Relaxed structures from a DFT study of interstitial N in LiNbO3 (R3c)

They can include metastable forms and reference structures, such as a clean host or a free molecule. Learned potentials proposed many of the starting structures, and made any amorphous part.

A periodic cell (Li16NNb16O48, charge -3), relaxed in r2SCAN:
81
Lattice="-5.1376 -8.8986 0 -10.2753 0 0 -5.1376 -2.9662 -9.2559" pbc="T T T"
Li -15.401 -11.803 -9.222
Nb -12.843 -10.329 -8.667
Nb -17.863 -10.336 -8.647
Nb -15.429 -5.936 -8.588
Nb -10.324 -5.91 -8.54
O -6.703 -2.81 -7.773
O -14.492 -10.596 -7.663
O -12.173 -8.782 -7.685
O -6.822 -6.135 -7.674
O -9.356 -10.628 -7.602
O -17.278 -8.842 -7.626
O -14.47 -7.285 -7.627
O -9.315 -7.278 -7.635
O -11.989 -6.064 -7.635
O -14.725 -4.465 -7.642
O -9.619 -4.405 -7.601
O -11.853 -2.855 -7.642
Li -10.263 -8.901 -7.05
Li -7.713 -4.374 -7.043
Li -15.392 -8.962 -6.933
Li -12.821 -4.389 -6.822
Nb -5.151 -2.849 -6.354
Nb -12.821 -7.439 -6.245
Nb -7.742 -7.418 -6.239
Nb -10.272 -2.984 -6.176
O -6.289 -4.35 -5.728
O -11.05 -10.326 -5.353
O -8.712 -8.815 -5.358
O -11.158 -7.584 -5.357
O -16.074 -10.27 -5.347
O -13.827 -8.772 -5.339
O -16.308 -7.552 -5.344
Li -15.38 -5.851 -5.33
O -13.503 -5.894 -5.339
O -8.347 -5.928 -5.265
O -11.352 -4.235 -5.29
O -13.853 -3.173 -5.298
O -8.622 -3.197 -5.285
Li -10.319 -5.773 -4.617
Li -12.798 -1.574 -4.646
Li -7.776 -1.543 -4.579
Nb -7.245 -4.533 -3.986
Nb -10.297 -8.911 -3.917
Nb -15.43 -8.843 -3.914
Nb -13.216 -4.487 -3.79
N -5.097 -4.742 -3.593
O -6.831 -9.038 -3.055
O -11.831 -5.836 -3.143
O -12.267 -2.83 -3.103
O -11.985 -9.086 -3.034
O -14.661 -7.406 -2.961
O -9.62 -7.424 -3.009
O -9.31 -4.662 -3.038
O -7.071 -2.877 -3.048
O -9.325 -1.352 -3.037
O -4.225 -1.387 -3.009
O -7.004 -5.991 -2.792
Li -10.3 -2.986 -2.557
Li -12.762 -7.397 -2.3
Li -5.22 -2.975 -2.313
Li -7.805 -7.531 -2.227
O -3.436 -4.608 -1.962
Nb -10.267 -5.761 -1.81
Nb -5.142 -5.794 -1.802
Nb -7.747 -1.502 -1.601
Nb -2.547 -1.503 -1.633
O -8.415 -8.808 -0.79
O -11.326 -7.278 -0.769
O -11.028 -4.348 -0.776
O -13.563 -8.945 -0.661
O -6.203 -7.219 -0.728
O -8.742 -6.088 -0.656
O -5.829 -4.316 -0.709
O -8.699 -2.903 -0.728
O -11.155 -1.617 -0.734
O -6.054 -1.638 -0.707
O -13.937 -6.354 -0.503
O -3.535 -2.663 -0.543
Li -2.664 -4.487 -0.183
Li -5.161 -8.728 -0.06
Li -7.712 -4.483 -0.038

A periodic cell (Li16NNb16O48, charge -1), relaxed in r2SCAN:
81
Lattice="-5.1376 -8.8986 0 -10.2753 0 0 -5.1376 -2.9662 -9.2559" pbc="T T T"
Li -12.891 -7.425 -9.249
Li -7.708 -7.396 -9.212
Li -5.184 -2.968 -9.24
Nb -12.889 -10.374 -8.611
Nb -15.442 -5.88 -8.569
Nb -17.994 -10.372 -8.547
Nb -10.293 -5.926 -8.541
O -14.543 -10.554 -7.689
O -9.394 -10.525 -7.652
O -12.193 -8.823 -7.691
O -9.3 -7.283 -7.651
O -14.421 -7.249 -7.657
O -11.961 -6.062 -7.67
O -6.837 -6.125 -7.653
O -14.747 -4.369 -7.689
O -9.595 -4.372 -7.665
O -6.742 -2.832 -7.678
O -17.318 -8.852 -7.623
O -11.902 -2.813 -7.598
Li -7.713 -4.451 -6.959
Li -15.406 -8.873 -6.936
Li -10.325 -8.872 -6.931
Li -12.913 -4.427 -6.919
Nb -5.226 -2.949 -6.266
Nb -12.867 -7.405 -6.248
Nb -7.724 -7.389 -6.213
Nb -10.246 -2.957 -6.236
O -13.817 -3.217 -5.492
O -16.036 -10.272 -5.386
O -11.176 -7.569 -5.393
O -6.163 -4.353 -5.37
O -10.987 -10.312 -5.331
O -8.707 -8.789 -5.343
O -13.835 -8.745 -5.349
O -16.325 -7.567 -5.333
O -8.424 -5.865 -5.342
O -13.51 -5.847 -5.33
O -11.254 -4.274 -5.311
O -8.586 -3.122 -5.336
Li -17.961 -10.442 -5.236
Li -12.869 -10.337 -4.593
Li -10.311 -5.926 -4.581
Li -5.12 -5.917 -4.606
Nb -15.444 -8.868 -3.893
Nb -10.298 -8.864 -3.914
Nb -12.877 -4.405 -3.932
Nb -7.685 -4.444 -3.905
N -12.601 -2.48 -3.488
O -12.022 -9.042 -3.056
O -9.585 -7.322 -3.074
O -14.705 -7.317 -3.047
O -11.834 -5.859 -3.031
O -6.704 -5.806 -3.023
O -9.339 -4.646 -3.016
O -4.262 -4.615 -3.03
O -7.028 -2.899 -3.02
O -9.286 -1.341 -3.037
O -6.753 -8.937 -2.929
O -4.364 -1.227 -2.832
O -11.727 -3.237 -2.641
Li -12.86 -7.383 -2.361
Li -7.759 -7.391 -2.264
Li -9.95 -2.984 -2.269
Li -5.163 -2.96 -2.264
Nb -2.567 -1.547 -1.675
Nb -10.348 -5.947 -1.628
Nb -5.127 -5.923 -1.596
Nb -7.698 -1.418 -1.606
O -8.604 -6.127 -0.755
O -13.566 -8.818 -0.708
O -8.364 -8.831 -0.738
O -11.273 -7.339 -0.708
O -6.093 -7.269 -0.697
O -13.723 -6.075 -0.711
O -5.827 -4.372 -0.72
O -8.698 -2.818 -0.741
O -3.581 -2.847 -0.722
O -6.056 -1.634 -0.693
O -10.933 -4.468 -0.622
O -11.178 -1.628 -0.642
Li -10.215 -8.904 -0.042

A periodic cell (Li16NNb16O48, charge +1), relaxed in r2SCAN:
81
Lattice="-5.1376 -8.8986 0 -10.2753 0 0 -5.1376 -2.9662 -9.2559" pbc="T T T"
Li -7.783 -7.402 -9.243
Li -10.257 -2.962 -9.218
Nb -17.917 -10.344 -8.603
Nb -15.458 -5.988 -8.555
Nb -10.279 -5.901 -8.578
Nb -12.811 -10.417 -8.541
O -14.487 -10.589 -7.653
O -9.356 -10.395 -7.651
O -12.155 -8.855 -7.679
O -17.281 -8.812 -7.67
O -14.45 -7.334 -7.665
O -9.254 -7.255 -7.686
O -11.935 -6.158 -7.674
O -9.59 -4.381 -7.676
O -6.622 -2.855 -7.732
O -11.84 -2.82 -7.702
O -6.815 -6.052 -7.599
O -14.671 -4.462 -7.649
Li -10.281 -8.757 -7.04
Li -15.416 -8.936 -6.911
Li -12.726 -4.518 -6.947
Li -7.711 -4.364 -6.936
Nb -4.827 -2.949 -6.465
Nb -12.886 -7.45 -6.26
Nb -7.731 -7.422 -6.232
Nb -10.288 -2.97 -6.228
O -13.448 -3.172 -5.549
O -16.107 -10.325 -5.356
O -13.869 -8.792 -5.354
O -8.758 -8.798 -5.379
O -11.191 -7.713 -5.372
O -13.52 -5.9 -5.378
O -11.194 -4.409 -5.376
O -16.334 -7.572 -5.343
O -8.381 -5.868 -5.324
O -8.639 -3.15 -5.306
O -6.161 -4.077 -5.237
O -6.053 -1.707 -5.218
Li -10.312 -5.987 -4.657
Li -17.964 -10.372 -4.611
Li -5.14 -5.917 -4.578
N -5.521 -2.908 -4.599
Li -7.881 -1.478 -4.53
Nb -12.802 -4.46 -3.958
Nb -15.449 -8.874 -3.92
Nb -10.286 -8.843 -3.886
Nb -7.854 -4.468 -3.851
O -11.855 -5.842 -3.06
O -6.736 -5.782 -3.059
O -4.214 -4.66 -3.097
O -12.175 -2.916 -3.053
O -4.147 -1.334 -3.065
O -11.955 -9.103 -3.011
O -6.841 -9.071 -3.04
O -14.744 -7.348 -3.046
O -9.585 -7.345 -3.021
O -9.518 -4.61 -3
O -9.324 -1.316 -3.004
O -7.233 -2.97 -2.881
Li -5.183 -2.981 -2.487
Li -12.88 -7.415 -2.344
Li -7.689 -7.408 -2.267
Li -10.321 -2.897 -2.286
Nb -10.296 -5.914 -1.581
Nb -5.135 -5.9 -1.628
Nb -7.747 -1.462 -1.554
Nb -2.601 -1.486 -1.621
O -11.285 -7.328 -0.753
O -6.154 -7.265 -0.773
O -5.827 -4.374 -0.751
O -3.59 -2.849 -0.753
O -13.597 -8.815 -0.686
O -8.394 -8.84 -0.73
O -13.739 -6.085 -0.737
O -8.639 -6.106 -0.714
O -11.03 -4.415 -0.671
O -8.746 -2.831 -0.675
O -11.202 -1.693 -0.727
O -6.067 -1.623 -0.687
Li -5.217 -8.897 -0.188
Li -7.698 -4.447 -0.001

A periodic cell (Li16NNb16O48, charge +3), relaxed in r2SCAN:
81
Lattice="-5.1376 -8.8986 0 -10.2753 0 0 -5.1376 -2.9662 -9.2559" pbc="T T T"
Li -12.77 -7.245 -9.251
Li -7.787 -7.437 -9.224
Li -10.263 -2.987 -9.189
Nb -13.025 -10.107 -8.766
Nb -15.457 -6.074 -8.623
Nb -10.223 -5.902 -8.555
Nb -17.971 -10.401 -8.528
O -14.505 -10.535 -7.662
O -12.126 -8.802 -7.679
O -14.419 -7.311 -7.668
O -9.227 -7.279 -7.687
O -11.9 -6.165 -7.677
O -14.553 -4.497 -7.739
O -11.827 -2.855 -7.652
O -9.394 -10.667 -7.633
O -17.303 -8.861 -7.641
O -6.778 -6.097 -7.625
O -9.573 -4.375 -7.642
O -6.768 -2.58 -7.202
Li -10.192 -8.847 -7.108
Li -12.562 -4.56 -6.973
Li -15.424 -8.894 -6.854
Li -7.784 -4.558 -6.828
Nb -4.771 -3.343 -6.365
N -12.095 -10.613 -6.229
Nb -12.842 -7.388 -6.213
Nb -7.72 -7.447 -6.222
Nb -10.27 -2.936 -6.212
O -11.05 -10.523 -5.513
O -8.792 -8.811 -5.382
O -13.51 -5.803 -5.391
O -6.029 -4.328 -5.359
O -16.082 -10.312 -5.329
O -13.874 -8.702 -5.312
O -16.34 -7.601 -5.314
O -11.18 -7.642 -5.311
O -8.356 -5.88 -5.346
O -11.251 -4.327 -5.343
O -8.609 -3.179 -5.297
O -13.603 -3.065 -5.259
Li -10.244 -5.901 -4.766
Li -7.684 -10.303 -4.563
Li -15.391 -5.97 -4.564
Li -7.954 -1.426 -4.417
Nb -15.428 -8.865 -3.895
Nb -10.224 -8.816 -3.853
Nb -7.689 -4.454 -3.889
Nb -12.798 -4.419 -3.876
O -11.935 -9.115 -3.087
O -4.148 -1.355 -3.052
O -6.843 -9.094 -3.026
O -14.746 -7.35 -2.993
O -11.841 -5.891 -3.046
O -6.681 -5.81 -3.02
O -9.37 -4.646 -3.038
O -4.184 -4.643 -3.017
O -12.113 -2.933 -2.952
O -7.007 -2.898 -3.044
O -9.287 -1.326 -3.012
O -9.514 -7.363 -2.943
Li -7.624 -7.416 -2.439
Li -10.197 -2.936 -2.367
Li -12.901 -7.489 -2.32
Li -5.104 -2.965 -2.316
Nb -10.4 -5.924 -1.684
Nb -5.13 -5.914 -1.573
Nb -7.67 -1.497 -1.591
Nb -2.545 -1.458 -1.567
O -8.722 -2.842 -0.764
O -13.46 -8.813 -0.75
O -11.218 -7.279 -0.684
O -6.142 -7.284 -0.653
O -13.746 -6.134 -0.671
O -8.625 -5.937 -0.732
O -11.025 -4.381 -0.738
O -5.799 -4.367 -0.733
O -3.551 -2.831 -0.731
O -6.013 -1.653 -0.697
O -8.35 -8.805 -0.641
O -11.181 -1.601 -0.633
Li -15.328 -8.852 -0.25

A periodic cell (Li16NNb16O48, charge +5), relaxed in r2SCAN:
81
Lattice="-5.1376 -8.8986 0 -10.2753 0 0 -5.1376 -2.9662 -9.2559" pbc="T T T"
Nb -7.706 -4.447 -9.168
Nb -17.977 -10.383 -8.645
Nb -12.902 -10.268 -8.566
Nb -10.35 -6.042 -8.572
Nb -15.282 -5.935 -8.572
O -9.35 -10.648 -7.679
O -17.384 -8.842 -7.666
O -6.881 -5.924 -7.745
O -9.391 -4.43 -7.746
O -6.855 -2.998 -7.744
O -11.806 -2.783 -7.671
O -14.497 -10.529 -7.62
O -12.07 -8.823 -7.599
O -14.449 -7.377 -7.592
O -9.333 -7.286 -7.609
O -12.012 -6.043 -7.593
O -14.713 -4.443 -7.604
Li -10.171 -8.992 -7.062
Li -15.534 -8.946 -7.057
Li -12.82 -4.323 -7.052
Li -7.711 -4.448 -6.501
Nb -12.842 -7.419 -6.4
Nb -7.718 -7.361 -6.248
Nb -10.232 -2.987 -6.246
Nb -5.174 -2.996 -6.24
Li -17.982 -10.377 -5.837
O -16.078 -10.335 -5.377
O -10.908 -10.314 -5.378
O -8.706 -8.763 -5.383
O -16.333 -7.658 -5.368
O -11.31 -4.283 -5.369
O -13.753 -3.152 -5.373
O -13.714 -8.82 -5.296
O -11.2 -7.468 -5.288
O -13.625 -5.963 -5.293
O -8.374 -5.868 -5.297
O -6.156 -4.321 -5.302
O -8.604 -3.17 -5.294
Li -5.289 -6.002 -4.606
Li -10.26 -5.763 -4.602
Li -7.574 -1.573 -4.602
Nb -15.192 -8.952 -4.108
Nb -10.33 -8.677 -4.105
Nb -13.003 -4.619 -4.102
Nb -7.703 -4.446 -3.812
O -7.053 -9.299 -3.143
O -12.23 -2.595 -3.139
O -3.836 -1.465 -3.143
N -2.569 -1.489 -3.145
O -11.837 -9.165 -3.048
O -14.842 -7.416 -3.044
O -9.587 -7.36 -3.013
O -6.754 -5.852 -2.974
O -11.853 -5.684 -3.035
O -9.401 -4.588 -2.98
O -4.252 -4.619 -3.018
O -6.972 -2.928 -2.967
O -9.281 -1.364 -3.018
Li -12.842 -7.417 -2.315
Li -7.777 -7.507 -2.24
Li -5.018 -2.979 -2.246
Li -10.303 -2.864 -2.243
Nb -5.165 -6.001 -1.619
Nb -10.32 -5.876 -1.615
Nb -7.641 -1.468 -1.614
O -13.511 -8.838 -0.778
O -11.288 -7.281 -0.78
O -13.753 -6.137 -0.768
O -8.416 -8.804 -0.658
O -6.143 -7.311 -0.679
O -8.621 -6.11 -0.678
O -10.971 -4.386 -0.665
O -5.809 -4.407 -0.683
O -3.579 -2.885 -0.655
O -8.695 -2.837 -0.691
O -11.125 -1.656 -0.65
O -6.02 -1.661 -0.667
Li -7.706 -4.448 -0.337
Li -15.338 -8.863 -0.069
Li -10.341 -8.846 -0.062
Li -12.859 -4.533 -0.071

A periodic cell (Li16NNb16O48, charge -2, atomic moments summing to 0.8 μB), relaxed in r2SCAN:
81
Lattice="-5.1376 -8.8986 0 -10.2753 0 0 -5.1376 -2.9662 -9.2559" pbc="T T T"
Li -15.422 -11.805 -9.238
Nb -12.798 -10.364 -8.649
Nb -15.434 -5.924 -8.569
Nb -10.315 -5.926 -8.555
Nb -18.019 -10.367 -8.537
O -14.52 -10.577 -7.732
O -12.178 -8.806 -7.702
O -14.461 -7.302 -7.67
O -9.318 -7.298 -7.681
O -11.99 -6.08 -7.667
O -6.845 -6.128 -7.694
O -9.602 -4.407 -7.658
O -11.852 -2.889 -7.685
O -6.704 -2.822 -7.706
O -17.3 -8.85 -7.646
O -14.752 -4.453 -7.624
O -9.379 -10.653 -7.522
Li -15.399 -8.948 -6.982
Li -10.291 -8.93 -7
Li -7.712 -4.405 -6.972
Li -12.845 -4.42 -6.847
Nb -12.854 -7.424 -6.266
Nb -7.743 -7.41 -6.255
Nb -10.314 -2.956 -6.271
Nb -5.155 -2.969 -6.206
O -6.242 -4.39 -5.465
O -16.096 -10.279 -5.381
O -13.848 -8.776 -5.371
O -8.718 -8.798 -5.376
O -16.338 -7.563 -5.357
O -11.178 -7.623 -5.391
O -13.516 -5.889 -5.354
O -8.465 -5.906 -5.363
O -11.301 -4.265 -5.355
O -13.747 -3.174 -5.358
O -8.625 -3.143 -5.375
O -11.017 -10.362 -5.314
Li -15.428 -5.915 -4.833
Li -10.36 -5.868 -4.656
Li -12.832 -1.541 -4.635
Li -7.753 -1.501 -4.622
Nb -7.724 -4.448 -3.955
Nb -15.438 -8.872 -3.94
Nb -10.288 -8.877 -3.93
Nb -12.963 -4.482 -3.831
N -4.663 -4.447 -3.392
O -11.714 -5.912 -3.225
O -6.825 -9.035 -3.063
O -9.402 -4.602 -3.068
O -7.096 -2.892 -3.066
O -12.193 -2.836 -3.098
O -11.968 -9.072 -3.033
O -14.698 -7.357 -3.042
O -9.561 -7.398 -3.027
O -6.812 -5.835 -3.04
O -9.321 -1.345 -3.049
O -4.176 -1.345 -3.042
Li -10.319 -2.964 -2.383
Li -12.801 -7.394 -2.347
Li -7.694 -7.402 -2.257
Li -5.251 -2.855 -2.308
O -13.528 -4.863 -1.951
Nb -5.064 -5.766 -1.792
Nb -10.346 -5.904 -1.679
Nb -7.75 -1.481 -1.607
Nb -2.576 -1.479 -1.637
O -8.419 -8.821 -0.777
O -11.381 -7.256 -0.769
O -6.239 -7.223 -0.791
O -11.001 -4.374 -0.773
O -13.58 -8.923 -0.667
O -8.7 -6.082 -0.738
O -5.837 -4.332 -0.745
O -8.722 -2.878 -0.742
O -3.578 -2.724 -0.653
O -11.176 -1.638 -0.734
O -6.06 -1.642 -0.742
O -14.053 -6.389 -0.396
Li -2.645 -4.46 -0.107
Li -5.191 -8.757 -0.041
Li -7.72 -4.48 -0.048

A periodic cell (Li16NNb16O48, atomic moments summing to 0.8 μB), relaxed in r2SCAN:
81
Lattice="-5.1376 -8.8986 0 -10.2753 0 0 -5.1376 -2.9662 -9.2559" pbc="T T T"
Li -10.286 -11.794 -9.254
Li -15.461 -11.794 -9.198
Nb -18.007 -10.326 -8.556
Nb -12.826 -10.339 -8.548
Nb -15.416 -5.909 -8.531
Nb -10.297 -5.921 -8.525
O -9.399 -10.534 -7.66
O -17.311 -8.802 -7.664
O -14.463 -7.295 -7.664
O -12.003 -6.119 -7.697
O -6.826 -6.089 -7.66
O -14.729 -4.372 -7.652
O -9.589 -4.369 -7.676
O -11.857 -2.8 -7.71
O -6.721 -2.813 -7.657
O -14.511 -10.557 -7.645
O -12.154 -8.806 -7.643
O -9.318 -7.281 -7.64
Li -12.81 -4.424 -7.076
Li -15.434 -8.921 -6.925
Li -10.274 -8.882 -6.902
Li -7.715 -4.425 -6.914
Nb -10.294 -2.962 -6.256
Nb -12.865 -7.437 -6.248
Nb -7.715 -7.387 -6.233
Nb -5.133 -2.937 -6.22
O -11.312 -4.453 -5.577
O -16.136 -10.305 -5.411
O -13.866 -8.786 -5.356
O -13.634 -5.904 -5.37
O -8.391 -5.844 -5.366
O -6.142 -4.303 -5.357
O -10.967 -10.302 -5.339
O -8.739 -8.742 -5.343
O -16.345 -7.595 -5.311
O -11.217 -7.557 -5.331
O -13.732 -3.096 -5.333
O -8.643 -3.138 -5.326
Li -7.746 -10.288 -4.672
Li -10.241 -5.93 -4.656
Li -12.856 -10.369 -4.61
Li -5.19 -5.929 -4.596
Nb -12.805 -4.566 -4.08
Nb -15.428 -8.935 -3.911
Nb -10.286 -8.86 -3.896
Nb -7.695 -4.423 -3.916
O -11.433 -3.119 -3.462
O -11.863 -5.827 -3.058
O -4.309 -4.744 -3.094
O -6.848 -9.182 -3.028
O -11.983 -9.041 -3.032
O -14.773 -7.431 -2.996
O -9.592 -7.324 -3.028
O -6.75 -5.824 -3.048
O -9.352 -4.652 -3.027
O -7.013 -2.897 -3.018
O -9.262 -1.363 -3.039
O -4.216 -1.296 -2.956
N -12.574 -2.985 -2.804
Li -5.077 -3.005 -2.356
Li -12.871 -7.4 -2.289
Li -7.685 -7.393 -2.31
Li -10.018 -2.985 -2.183
Nb -5.132 -5.867 -1.659
Nb -10.272 -5.899 -1.594
Nb -7.684 -1.425 -1.597
Nb -2.63 -1.355 -1.459
O -10.968 -4.33 -0.757
O -13.548 -8.806 -0.72
O -8.51 -8.688 -0.71
O -6.186 -7.259 -0.744
O -11.293 -7.249 -0.727
O -13.755 -6.083 -0.726
O -8.631 -6.022 -0.669
O -5.826 -4.354 -0.732
O -8.711 -2.796 -0.718
O -3.598 -2.787 -0.651
O -11.207 -1.597 -0.678
O -6.054 -1.612 -0.677
Li -7.7 -4.385 -0.011
Li -2.573 -4.397 -0.029

A periodic cell (Li16NNb16O48, charge +2, atomic moments summing to 0.8 μB), relaxed in r2SCAN:
81
Lattice="-5.1376 -8.8986 0 -10.2753 0 0 -5.1376 -2.9662 -9.2559" pbc="T T T"
Li -7.772 -7.433 -9.229
Li -12.779 -7.302 -9.241
Li -10.253 -2.987 -9.205
Nb -12.966 -10.152 -8.689
Nb -15.46 -6.048 -8.623
Nb -17.951 -10.388 -8.546
Nb -10.236 -5.909 -8.545
O -12.158 -8.708 -7.759
O -9.352 -10.65 -7.68
O -17.283 -8.841 -7.66
O -14.435 -7.289 -7.662
O -9.25 -7.294 -7.68
O -11.911 -6.113 -7.671
O -14.626 -4.446 -7.74
O -9.567 -4.376 -7.651
O -11.825 -2.861 -7.671
O -14.5 -10.527 -7.642
O -6.797 -6.077 -7.646
O -6.754 -2.482 -7.168
Li -10.223 -8.896 -7.071
Li -12.638 -4.53 -6.962
Li -15.425 -8.886 -6.859
Li -7.761 -4.493 -6.823
Nb -4.849 -3.276 -6.345
Nb -12.844 -7.397 -6.222
Nb -7.712 -7.438 -6.229
Nb -10.287 -2.95 -6.22
N -12.051 -10.532 -6.063
O -10.839 -10.433 -5.468
O -8.723 -8.796 -5.357
O -13.513 -5.82 -5.389
O -6.061 -4.338 -5.351
O -16.088 -10.313 -5.331
O -13.897 -8.684 -5.314
O -16.33 -7.588 -5.322
O -11.176 -7.647 -5.336
O -8.363 -5.885 -5.347
O -11.274 -4.34 -5.349
O -8.676 -3.236 -5.282
O -13.622 -3.085 -5.287
Li -10.248 -5.912 -4.733
Li -7.682 -10.323 -4.569
Li -15.379 -5.964 -4.572
Li -7.993 -1.479 -4.447
Nb -15.44 -8.866 -3.894
Nb -10.237 -8.867 -3.89
Nb -7.689 -4.47 -3.894
Nb -12.798 -4.435 -3.887
O -11.943 -9.13 -3.103
O -7.018 -2.91 -3.05
O -6.849 -9.082 -3.024
O -14.742 -7.352 -2.997
O -9.547 -7.378 -2.984
O -11.844 -5.883 -3.04
O -6.694 -5.825 -3.008
O -9.374 -4.657 -3.033
O -4.202 -4.646 -3.035
O -12.12 -2.936 -2.971
O -4.136 -1.364 -3.036
O -9.3 -1.332 -3.016
Li -7.66 -7.417 -2.386
Li -10.212 -2.947 -2.365
Li -12.881 -7.49 -2.327
Li -5.106 -2.974 -2.316
Nb -10.358 -5.94 -1.681
Nb -5.126 -5.92 -1.578
Nb -7.67 -1.505 -1.599
Nb -2.554 -1.466 -1.572
O -13.456 -8.82 -0.766
O -8.707 -2.849 -0.755
O -11.212 -7.301 -0.709
O -13.729 -6.125 -0.697
O -8.612 -6.019 -0.74
O -11.005 -4.393 -0.737
O -5.792 -4.368 -0.738
O -3.544 -2.839 -0.724
O -6.006 -1.658 -0.714
O -11.163 -1.613 -0.674
O -8.336 -8.826 -0.627
O -6.117 -7.294 -0.65
Li -15.306 -8.872 -0.217

A periodic cell (Li16NNb16O48, charge +4, atomic moments summing to 0.8 μB), relaxed in r2SCAN:
81
Lattice="-5.1376 -8.8986 0 -10.2753 0 0 -5.1376 -2.9662 -9.2559" pbc="T T T"
Nb -7.71 -4.449 -9.239
Nb -17.977 -10.379 -8.629
Nb -15.287 -5.953 -8.551
Nb -10.359 -6.031 -8.551
Nb -12.886 -10.261 -8.549
O -6.886 -5.933 -7.777
O -9.393 -4.427 -7.776
O -6.846 -3.004 -7.776
O -9.361 -10.627 -7.691
O -17.356 -8.838 -7.682
O -11.818 -2.801 -7.681
O -14.503 -10.531 -7.645
O -12.103 -8.821 -7.59
O -14.435 -7.356 -7.584
O -9.33 -7.299 -7.636
O -12.002 -6.073 -7.591
O -14.706 -4.431 -7.636
Li -10.198 -8.973 -7.007
Li -15.506 -8.936 -7.007
Li -12.825 -4.35 -7.002
Li -7.706 -4.453 -6.557
Nb -12.846 -7.412 -6.279
Nb -7.71 -7.352 -6.268
Nb -10.225 -2.996 -6.267
Nb -5.19 -2.994 -6.263
Li -17.978 -10.381 -5.706
O -16.062 -10.34 -5.412
O -10.927 -10.329 -5.393
O -8.707 -8.747 -5.415
O -16.339 -7.631 -5.374
O -11.285 -4.292 -5.382
O -13.77 -3.163 -5.404
O -13.781 -8.8 -5.285
O -11.184 -7.539 -5.279
O -13.572 -5.91 -5.288
O -8.39 -5.862 -5.329
O -6.15 -4.339 -5.331
O -8.591 -3.16 -5.32
Li -5.238 -5.985 -4.618
Li -10.27 -5.817 -4.614
Li -7.61 -1.542 -4.614
Nb -15.295 -8.966 -4.042
Nb -10.266 -8.761 -4.039
Nb -12.962 -4.514 -4.036
Nb -7.703 -4.446 -3.842
O -7.003 -9.284 -3.169
O -12.239 -2.647 -3.167
O -3.874 -1.428 -3.166
O -11.834 -9.164 -3.042
O -14.846 -7.42 -3.036
O -9.575 -7.36 -3.025
O -6.746 -5.847 -3.001
O -11.85 -5.679 -3.033
O -9.397 -4.598 -3.008
O -4.253 -4.616 -3.026
O -6.979 -2.923 -2.996
N -2.567 -1.485 -2.953
O -9.293 -1.375 -3.024
Li -7.739 -7.554 -2.255
Li -12.842 -7.417 -2.328
Li -10.372 -2.867 -2.26
Li -5.003 -2.932 -2.255
Nb -5.179 -5.98 -1.618
Nb -10.298 -5.873 -1.618
Nb -7.65 -1.487 -1.618
O -13.499 -8.844 -0.782
O -11.286 -7.27 -0.784
O -13.764 -6.137 -0.768
O -8.434 -8.798 -0.686
O -6.149 -7.306 -0.691
O -8.608 -6.096 -0.68
O -10.962 -4.38 -0.686
O -5.831 -4.4 -0.691
O -8.691 -2.853 -0.693
O -3.58 -2.905 -0.681
O -6.024 -1.669 -0.679
O -11.108 -1.645 -0.68
Li -7.706 -4.449 -0.175
Li -15.332 -8.86 -0.069
Li -10.345 -8.846 -0.072
Li -12.854 -4.534 -0.072

A periodic cell (Li16NNb16O48, charge +3), relaxed in r2SCAN:
81
Lattice="-5.1376 -8.8986 0 -10.2753 0 0 -5.1376 -2.9662 -9.2559" pbc="T T T"
Li -7.698 -7.391 -9.193
Li -10.302 -3.013 -9.152
Nb -12.922 -10.043 -8.653
N -7.27 -3.843 -8.695
Nb -17.959 -10.362 -8.553
Nb -15.348 -5.966 -8.477
Nb -10.283 -5.96 -8.536
O -6.654 -2.819 -7.981
O -9.39 -10.605 -7.69
O -14.468 -10.532 -7.678
O -9.28 -7.293 -7.653
O -11.988 -6.148 -7.688
O -11.836 -2.816 -7.663
O -17.305 -8.858 -7.627
O -12.047 -8.839 -7.567
O -14.381 -7.364 -7.647
O -6.764 -6.206 -7.636
O -14.694 -4.447 -7.57
O -9.686 -4.405 -7.637
Li -12.761 -4.445 -7.027
Li -15.438 -8.905 -6.87
Li -10.174 -8.941 -6.95
Li -7.841 -4.645 -6.881
Nb -12.841 -7.403 -6.216
Nb -7.692 -7.421 -6.22
Nb -5.059 -2.951 -6.208
Nb -10.262 -2.941 -6.228
O -16.064 -10.283 -5.363
O -10.964 -10.328 -5.386
O -8.386 -5.872 -5.376
O -6.155 -4.293 -5.424
O -8.588 -3.136 -5.376
O -8.731 -8.788 -5.345
O -13.814 -8.741 -5.323
O -16.318 -7.606 -5.308
O -11.16 -7.516 -5.283
O -13.546 -5.848 -5.334
O -11.289 -4.288 -5.343
O -13.718 -3.076 -5.27
Li -17.929 -10.305 -4.884
Li -10.216 -5.825 -4.694
Li -12.838 -10.38 -4.635
Li -5.202 -5.925 -4.642
Nb -10.318 -8.79 -3.972
Nb -12.862 -4.526 -3.99
Nb -7.679 -4.42 -3.957
Nb -15.415 -8.879 -3.887
O -11.957 -9.079 -3.055
O -6.646 -5.758 -3.107
O -9.371 -4.7 -3.086
O -6.828 -9.095 -2.984
O -14.726 -7.338 -3.023
O -11.859 -5.837 -3.032
O -4.212 -4.559 -3.039
O -12.025 -2.966 -2.975
O -7.074 -2.894 -3.019
O -9.302 -1.354 -3.035
O -4.2 -1.378 -2.99
O -9.549 -7.425 -2.944
Li -7.595 -7.332 -2.475
Li -10.097 -3.038 -2.415
Li -12.883 -7.434 -2.284
Li -5.261 -2.984 -2.274
Nb -2.68 -1.692 -1.923
Nb -10.37 -5.878 -1.654
Nb -5.109 -5.88 -1.624
Nb -7.705 -1.421 -1.62
O -13.522 -8.775 -0.758
O -6.201 -7.199 -0.798
O -5.838 -4.348 -0.756
O -8.835 -2.742 -0.751
O -11.233 -7.274 -0.705
O -13.736 -6.079 -0.709
O -8.598 -6.008 -0.744
O -10.952 -4.343 -0.741
O -3.57 -2.856 -0.735
O -6.068 -1.663 -0.709
O -1.14 -1.415 -0.364
O -3.012 -0.185 -0.358
Li -5.068 -8.66 -0.095
Li -7.695 -4.232 -0.147
